Relaxed structures: PbSnO3

Hydrostatic pressure was applied to PbSnO3. The atoms and the lattice relaxed at each pressure.

PbSnO3 (Pm-3m), at 3 GPa, relaxed in PBEsol (VASP):
{"group": "Pm-3m", "cell": {"a": 4.051}, "sites": [["O", "3c", 0, 0.5, 0.5], ["Pb", "1a", 0, 0, 0], ["Sn", "1b", 0.5, 0.5, 0.5]]}

PbSnO3 (Pm-3m), at 6 GPa, relaxed in PBEsol (VASP):
{"group": "Pm-3m", "cell": {"a": 4.029}, "sites": [["O", "3c", 0, 0.5, 0.5], ["Pb", "1a", 0, 0, 0], ["Sn", "1b", 0.5, 0.5, 0.5]]}

PbSnO3 (Pm-3m), at 9 GPa, relaxed in PBEsol (VASP):
{"group": "Pm-3m", "cell": {"a": 4.009}, "sites": [["O", "3c", 0, 0.5, 0.5], ["Pb", "1a", 0, 0, 0], ["Sn", "1b", 0.5, 0.5, 0.5]]}
